Relaxed structures: Rb2ZrCl2I4

In Rb2ZrCl2I4, one Zr atom in 4 was replaced by Nb or Hf. All runs used one cell of 36 atoms, in which the atoms and the lattice relaxed.

Rb2ZrCl2I4 (C2/m), relaxed in HSE06:
{"group": "C2/m", "cell": {"a": 13.211, "b": 8.273, "c": 6.75, "beta": 100.14}, "sites": [["Cl", "4i", 0.1469, 0, 0.2745], ["I", "8j", 0.097, 0.2477, 0.7991], ["Rb", "4i", 0.1643, 0.5, 0.2821], ["Zr", "2a", 0, 0, 0]]}

Rb2ZrCl2I4 (C2/m), relaxed in PBE0:
{"group": "C2/m", "cell": {"a": 13.201, "b": 8.272, "c": 6.764, "beta": 100.41}, "sites": [["Cl", "4i", 0.1475, 0, 0.2744], ["I", "8j", 0.0967, 0.2477, 0.7994], ["Rb", "4i", 0.1648, 0.5, 0.2802], ["Zr", "2a", 0, 0, 0]]}

Nb substituting for Zr in Rb2ZrCl2I4 (C2/m), 1 in 4, spin-polarized, relaxed in HSE06:
{"group": "C2/m", "cell": {"a": 13.463, "b": 16.563, "c": 13.14, "beta": 99.45}, "sites": [["Cl", "4i", 0.1337, 0, 0.1405], ["Cl", "4i", 0.1351, 0.5, 0.1476], ["Cl", "8j", 0.1362, 0.2488, 0.6468], ["I", "8j", 0.0981, 0.1222, 0.9028], ["I", "8j", 0.1012, 0.3733, 0.4025], ["I", "8j", 0.1018, 0.1256, 0.4017], ["I", "8j", 0.1027, 0.3764, 0.9029], ["Nb", "2a", 0, 0, 0], ["Rb", "4i", 0.1378, 0.5, 0.6617], ["Rb", "4i", 0.1404, 0, 0.667], ["Rb", "8j", 0.1391, 0.251, 0.1618], ["Zr", "2b", 0, 0.5, 0], ["Zr", "4h", 0, 0.2489, 0.5]]}

Nb substituting for Zr in Rb2ZrCl2I4 (C2/m), 1 in 4, spin-polarized, relaxed in PBEsol:
{"group": "C2/m", "cell": {"a": 12.907, "b": 16.118, "c": 12.76, "beta": 98.88}, "sites": [["Cl", "4i", 0.1397, 0, 0.1428], ["Cl", "4i", 0.1405, 0.5, 0.1499], ["Cl", "8j", 0.142, 0.2482, 0.6488], ["I", "8j", 0.1009, 0.1242, 0.8989], ["I", "8j", 0.1039, 0.3756, 0.3983], ["I", "8j", 0.1048, 0.1234, 0.3969], ["I", "8j", 0.1063, 0.3742, 0.8989], ["Nb", "2a", 0, 0, 0], ["Rb", "4i", 0.1436, 0.5, 0.6586], ["Rb", "4i", 0.1447, 0, 0.6615], ["Rb", "8j", 0.1439, 0.2514, 0.1574], ["Zr", "2b", 0, 0.5, 0], ["Zr", "4h", 0, 0.2489, 0.5]]}

Nb substituting for Zr in Rb2ZrCl2I4 (C2/m), 1 in 4, spin-polarized, relaxed in r2SCAN:
{"group": "C2/m", "cell": {"a": 13.129, "b": 16.435, "c": 13.006, "beta": 98.59}, "sites": [["Cl", "4i", 0.1376, 0, 0.1405], ["Cl", "4i", 0.139, 0.5, 0.1472], ["Cl", "8j", 0.1402, 0.2487, 0.6464], ["I", "8j", 0.1004, 0.1236, 0.8993], ["I", "8j", 0.103, 0.3747, 0.3987], ["I", "8j", 0.1038, 0.1245, 0.3978], ["I", "8j", 0.1048, 0.3751, 0.8991], ["Nb", "2a", 0, 0, 0], ["Rb", "4i", 0.1451, 0.5, 0.6589], ["Rb", "4i", 0.1461, 0, 0.6625], ["Rb", "8j", 0.1455, 0.2513, 0.1582], ["Zr", "2b", 0, 0.5, 0], ["Zr", "4h", 0, 0.2491, 0.5]]}

Nb substituting for Zr in Rb2ZrCl2I4 (C2/m), 1 in 4, spin-polarized, relaxed in PBE0:
{"group": "C2/m", "cell": {"a": 13.467, "b": 16.552, "c": 13.128, "beta": 99.57}, "sites": [["Cl", "4i", 0.1337, 0, 0.1409], ["Cl", "4i", 0.1352, 0.5, 0.1479], ["Cl", "8j", 0.1362, 0.2488, 0.6471], ["I", "8j", 0.0981, 0.1223, 0.9029], ["I", "8j", 0.1012, 0.3734, 0.4026], ["I", "8j", 0.1018, 0.1255, 0.4018], ["I", "8j", 0.1026, 0.3763, 0.9029], ["Nb", "2a", 0, 0, 0], ["Rb", "4i", 0.1375, 0.5, 0.6617], ["Rb", "4i", 0.1402, 0, 0.667], ["Rb", "8j", 0.1389, 0.251, 0.1618], ["Zr", "2b", 0, 0.5, 0], ["Zr", "4h", 0, 0.2489, 0.5]]}

Hf substituting for Zr in Rb2ZrCl2I4 (C2/m), 1 in 4, relaxed in HSE06:
{"group": "C2/m", "cell": {"a": 13.579, "b": 16.553, "c": 13.2, "beta": 100.8}, "sites": [["Cl", "4i", 0.1366, 0, 0.1475], ["Cl", "4i", 0.1372, 0.5, 0.1484], ["Cl", "8j", 0.1371, 0.2498, 0.6486], ["Hf", "2a", 0, 0, 0], ["I", "8j", 0.0993, 0.1232, 0.9043], ["I", "8j", 0.0999, 0.3762, 0.904], ["I", "8j", 0.1, 0.3737, 0.4041], ["I", "8j", 0.1002, 0.1262, 0.4041], ["Rb", "4i", 0.1394, 0, 0.6658], ["Rb", "4i", 0.1394, 0.5, 0.6657], ["Rb", "8j", 0.1393, 0.2498, 0.1656], ["Zr", "2b", 0, 0.5, 0], ["Zr", "4h", 0, 0.2499, 0.5]]}

Hf substituting for Zr in Rb2ZrCl2I4 (C2/m), 1 in 4, relaxed in PBEsol:
{"group": "C2/m", "cell": {"a": 12.967, "b": 16.103, "c": 12.83, "beta": 99.34}, "sites": [["Cl", "4i", 0.1414, 0, 0.1473], ["Cl", "4i", 0.1423, 0.5, 0.1486], ["Cl", "8j", 0.1421, 0.2497, 0.6489], ["Hf", "2a", 0, 0, 0], ["I", "8j", 0.1026, 0.1255, 0.8989], ["I", "8j", 0.1036, 0.3739, 0.8986], ["I", "8j", 0.1037, 0.376, 0.3988], ["I", "8j", 0.104, 0.1239, 0.3989], ["Rb", "4i", 0.1443, 0, 0.6599], ["Rb", "4i", 0.1446, 0.5, 0.6599], ["Rb", "8j", 0.1445, 0.2501, 0.1597], ["Zr", "2b", 0, 0.5, 0], ["Zr", "4h", 0, 0.2499, 0.5]]}

Hf substituting for Zr in Rb2ZrCl2I4 (C2/m), 1 in 4, relaxed in r2SCAN:
{"group": "C2/m", "cell": {"a": 13.179, "b": 16.409, "c": 13.061, "beta": 99.06}, "sites": [["Cl", "4i", 0.1396, 0, 0.1449], ["Cl", "4i", 0.1406, 0.5, 0.1464], ["Cl", "8j", 0.1404, 0.2497, 0.6467], ["Hf", "2a", 0, 0, 0], ["I", "8j", 0.1017, 0.1244, 0.8996], ["I", "8j", 0.1027, 0.3748, 0.899], ["I", "8j", 0.1027, 0.3751, 0.3992], ["I", "8j", 0.103, 0.1248, 0.3992], ["Rb", "4i", 0.1462, 0, 0.6608], ["Rb", "4i", 0.1466, 0.5, 0.6607], ["Rb", "8j", 0.1464, 0.25, 0.1604], ["Zr", "2b", 0, 0.5, 0], ["Zr", "4h", 0, 0.2499, 0.5]]}

Hf substituting for Zr in Rb2ZrCl2I4 (C2/m), 1 in 4, relaxed in PBE0:
{"group": "C2/m", "cell": {"a": 13.594, "b": 16.543, "c": 13.187, "beta": 100.98}, "sites": [["Cl", "4i", 0.1366, 0, 0.148], ["Cl", "4i", 0.1372, 0.5, 0.1489], ["Cl", "8j", 0.1371, 0.2498, 0.6491], ["Hf", "2a", 0, 0, 0], ["I", "8j", 0.0992, 0.1233, 0.9044], ["I", "8j", 0.0999, 0.3762, 0.9042], ["I", "8j", 0.0999, 0.3737, 0.4042], ["I", "8j", 0.1001, 0.1262, 0.4043], ["Rb", "4i", 0.1389, 0, 0.6661], ["Rb", "4i", 0.139, 0.5, 0.6659], ["Rb", "8j", 0.1389, 0.2498, 0.1659], ["Zr", "2b", 0, 0.5, 0], ["Zr", "4h", 0, 0.2499, 0.5]]}
